Relaxed structures: BaFCl

In BaFCl, a fraction x of the F atoms was replaced by H. Every composition used one cell of 12 atoms with 4 of these sites, and the atoms and the lattice relaxed.

Ba2HFCl2 (P-4m2), relaxed in PBE (GPAW):
{"group": "P-4m2", "cell": {"a": 4.438, "c": 7.299}, "sites": [["Ba", "2g", 0, 0.5, 0.2051], ["Cl", "2g", 0, 0.5, 0.6506], ["F", "1b", 0.5, 0.5, 0], ["H", "1a", 0, 0, 0]]}
